Relaxed structures: MgHg3Se2Te2

In MgHg3Se2Te2, one Se atom in 8 (next to 4 Hg) was replaced by P or Sb. All runs used one cell of 32 atoms, in which the atoms and the lattice relaxed.

MgHg3Se2Te2 (Pmm2), relaxed in mBEEF (VASP):
{"group": "Pmm2", "cell": {"a": 4.484, "b": 4.501, "c": 12.489}, "sites": [["Hg", "1a", 0, 0, 0.5131], ["Hg", "1d", 0.5, 0.5, 0.246], ["Hg", "1d", 0.5, 0.5, 0.7542], ["Mg", "1a", 0, 0, 0.9808], ["Se", "1b", 0, 0.5, 0.636], ["Se", "1c", 0.5, 0, 0.8761], ["Te", "1b", 0, 0.5, 0.1126], ["Te", "1c", 0.5, 0, 0.3811]]}

MgHg3Se2Te2 (Pmm2), relaxed in HSE06 (our DFT code):
{"group": "Pmm2", "cell": {"a": 4.497, "b": 4.498, "c": 12.528}, "sites": [["Hg", "1a", 0, 0, 0.4836], ["Hg", "1d", 0.5, 0.5, 0.2457], ["Hg", "1d", 0.5, 0.5, 0.7542], ["Mg", "1a", 0, 0, 0.0205], ["Se", "1b", 0, 0.5, 0.1257], ["Se", "1c", 0.5, 0, 0.3631], ["Te", "1b", 0, 0.5, 0.6178], ["Te", "1c", 0.5, 0, 0.8894]]}

P substituting for Se (next to 4 Hg) in MgHg3Se2Te2 (Pmm2), 1 in 8, relaxed in r2SCAN (our DFT code):
{"group": "Fmm2", "cell": {"a": 8.889, "b": 17.89, "c": 25.253}, "sites": [["Hg", "8b", 0.25, 0.25, 0.4894], ["Hg", "8c", 0, 0.1153, 0.8786], ["Hg", "8c", 0, 0.1206, 0.3727], ["Hg", "8c", 0, 0.1255, 0.1252], ["Hg", "8c", 0, 0.1261, 0.6289], ["Hg", "8d", 0.2283, 0, 0.9878], ["Mg", "8b", 0.25, 0.25, 0.2622], ["Mg", "8d", 0.2478, 0, 0.2613], ["P", "4a", 0, 0, 0.9319], ["Se", "4a", 0, 0, 0.4354], ["Se", "8c", 0, 0.25, 0.4292], ["Se", "16e", 0.2484, 0.1248, 0.813], ["Te", "4a", 0, 0, 0.1931], ["Te", "4a", 0, 0, 0.695], ["Te", "8c", 0, 0.2485, 0.1951], ["Te", "16e", 0.2465, 0.1245, 0.5579]]}

P substituting for Se (next to 4 Hg) in MgHg3Se2Te2 (Pmm2), 1 in 8, relaxed in PBEsol (our DFT code):
{"group": "Fmm2", "cell": {"a": 8.808, "b": 17.787, "c": 25.073}, "sites": [["Hg", "8b", 0.25, 0.25, 0.4899], ["Hg", "8c", 0, 0.1154, 0.8786], ["Hg", "8c", 0, 0.1217, 0.3731], ["Hg", "8c", 0, 0.1254, 0.1248], ["Hg", "8c", 0, 0.1257, 0.6284], ["Hg", "8d", 0.2307, 0, 0.9878], ["Mg", "8b", 0.25, 0.25, 0.262], ["Mg", "8d", 0.2475, 0, 0.2616], ["P", "4a", 0, 0, 0.9323], ["Se", "4a", 0, 0, 0.4351], ["Se", "8c", 0, 0.2496, 0.9297], ["Se", "16e", 0.248, 0.125, 0.8138], ["Te", "4a", 0, 0, 0.1923], ["Te", "4a", 0, 0, 0.6944], ["Te", "8c", 0, 0.2485, 0.1941], ["Te", "16e", 0.2465, 0.1243, 0.5576]]}

P substituting for Se (next to 4 Hg) in MgHg3Se2Te2 (Pmm2), 1 in 8, relaxed in mBEEF (VASP):
{"group": "Fmm2", "cell": {"a": 8.881, "b": 17.822, "c": 25.172}, "sites": [["Hg", "8b", 0.25, 0.25, 0.0081], ["Hg", "8c", 0, 0.1158, 0.6211], ["Hg", "8c", 0, 0.1216, 0.1277], ["Hg", "8c", 0, 0.1253, 0.3745], ["Hg", "8c", 0, 0.1255, 0.872], ["Hg", "8d", 0.2292, 0, 0.5107], ["Mg", "8b", 0.25, 0.25, 0.2392], ["Mg", "8d", 0.2483, 0, 0.2395], ["P", "4a", 0, 0, 0.5674], ["Se", "4a", 0, 0, 0.0651], ["Se", "8c", 0, 0.2498, 0.0692], ["Se", "16e", 0.2485, 0.125, 0.6876], ["Te", "4a", 0, 0, 0.3077], ["Te", "4a", 0, 0, 0.8063], ["Te", "8c", 0, 0.2491, 0.3065], ["Te", "16e", 0.2476, 0.1241, 0.9415]]}

P substituting for Se (next to 4 Hg) in MgHg3Se2Te2 (Pmm2), 1 in 8, relaxed in HSE06 (our DFT code):
{"group": "Fmm2", "cell": {"a": 8.917, "b": 17.743, "c": 25.351}, "sites": [["Hg", "8b", 0.25, 0.25, 0.49], ["Hg", "8c", 0, 0.116, 0.8774], ["Hg", "8c", 0, 0.1215, 0.3729], ["Hg", "8c", 0, 0.1253, 0.6277], ["Hg", "8c", 0, 0.1256, 0.1252], ["Hg", "8d", 0.2288, 0, 0.9868], ["Mg", "8b", 0.25, 0.25, 0.2613], ["Mg", "8d", 0.2479, 0, 0.261], ["P", "4a", 0, 0, 0.9317], ["Se", "4a", 0, 0, 0.4354], ["Se", "8c", 0, 0.2499, 0.9307], ["Se", "16e", 0.2493, 0.125, 0.8135], ["Te", "4a", 0, 0, 0.1934], ["Te", "4a", 0, 0, 0.6951], ["Te", "8c", 0, 0.2492, 0.1948], ["Te", "16e", 0.2476, 0.124, 0.5586]]}

Sb substituting for Se (next to 4 Hg) in MgHg3Se2Te2 (Pmm2), 1 in 8, relaxed in r2SCAN (our DFT code):
{"group": "Fmm2", "cell": {"a": 8.949, "b": 18.015, "c": 25.426}, "sites": [["Hg", "8b", 0.25, 0.25, 0.4889], ["Hg", "8c", 0, 0.1221, 0.8736], ["Hg", "8c", 0, 0.1226, 0.3714], ["Hg", "8c", 0, 0.1243, 0.1244], ["Hg", "8c", 0, 0.1277, 0.6318], ["Hg", "8d", 0.2454, 0, 0.4952], ["Mg", "8b", 0.25, 0.25, 0.2605], ["Mg", "8d", 0.2474, 0, 0.2601], ["Sb", "4a", 0, 0, 0.9352], ["Se", "4a", 0, 0, 0.4327], ["Se", "8c", 0, 0.2476, 0.4295], ["Se", "16e", 0.2485, 0.1253, 0.3109], ["Te", "4a", 0, 0, 0.1925], ["Te", "4a", 0, 0, 0.6951], ["Te", "8c", 0, 0.2463, 0.1954], ["Te", "16e", 0.2431, 0.1274, 0.5598]]}

Sb substituting for Se (next to 4 Hg) in MgHg3Se2Te2 (Pmm2), 1 in 8, relaxed in PBEsol (our DFT code):
{"group": "Fmm2", "cell": {"a": 8.879, "b": 17.915, "c": 25.208}, "sites": [["Hg", "8b", 0.25, 0.25, 0.4897], ["Hg", "8c", 0, 0.1229, 0.372], ["Hg", "8c", 0, 0.124, 0.8735], ["Hg", "8c", 0, 0.1243, 0.1244], ["Hg", "8c", 0, 0.1273, 0.6309], ["Hg", "8d", 0.2454, 0, 0.4948], ["Mg", "8b", 0.25, 0.25, 0.2604], ["Mg", "8d", 0.2475, 0, 0.2605], ["Sb", "4a", 0, 0, 0.9343], ["Se", "4a", 0, 0, 0.4328], ["Se", "8c", 0, 0.2476, 0.4302], ["Se", "16e", 0.2485, 0.1256, 0.3118], ["Te", "4a", 0, 0, 0.192], ["Te", "4a", 0, 0, 0.6944], ["Te", "8c", 0, 0.2466, 0.1943], ["Te", "16e", 0.2437, 0.1269, 0.5595]]}

Sb substituting for Se (next to 4 Hg) in MgHg3Se2Te2 (Pmm2), 1 in 8, relaxed in mBEEF (VASP):
{"group": "Fmm2", "cell": {"a": 8.939, "b": 17.943, "c": 25.338}, "sites": [["Hg", "8b", 0.25, 0.25, 0.492], ["Hg", "8c", 0, 0.1225, 0.8743], ["Hg", "8c", 0, 0.1239, 0.3715], ["Hg", "8c", 0, 0.1247, 0.1253], ["Hg", "8c", 0, 0.1266, 0.63], ["Hg", "8d", 0.2481, 0, 0.4952], ["Mg", "8b", 0.25, 0.25, 0.2593], ["Mg", "8d", 0.2479, 0, 0.2594], ["Sb", "4a", 0, 0, 0.9348], ["Se", "4a", 0, 0, 0.4332], ["Se", "8c", 0, 0.2476, 0.4312], ["Se", "16e", 0.2483, 0.1255, 0.3105], ["Te", "4a", 0, 0, 0.1918], ["Te", "4a", 0, 0, 0.6938], ["Te", "8c", 0, 0.2479, 0.1936], ["Te", "16e", 0.2453, 0.1262, 0.5602]]}

Sb substituting for Se (next to 4 Hg) in MgHg3Se2Te2 (Pmm2), 1 in 8, relaxed in HSE06 (our DFT code):
{"group": "Fmm2", "cell": {"a": 8.925, "b": 18.045, "c": 25.415}, "sites": [["Hg", "8b", 0.25, 0.25, 0.4901], ["Hg", "8c", 0, 0.1238, 0.8736], ["Hg", "8c", 0, 0.124, 0.3714], ["Hg", "8c", 0, 0.1244, 0.1253], ["Hg", "8c", 0, 0.127, 0.6309], ["Hg", "8d", 0.2441, 0, 0.4951], ["Mg", "8b", 0.25, 0.25, 0.2601], ["Mg", "8d", 0.248, 0, 0.2601], ["Sb", "4a", 0, 0, 0.934], ["Se", "4a", 0, 0, 0.432], ["Se", "8c", 0, 0.2475, 0.4304], ["Se", "16e", 0.2486, 0.1255, 0.3112], ["Te", "4a", 0, 0, 0.1927], ["Te", "4a", 0, 0, 0.6947], ["Te", "8c", 0, 0.2473, 0.1946], ["Te", "16e", 0.2446, 0.1267, 0.5596]]}
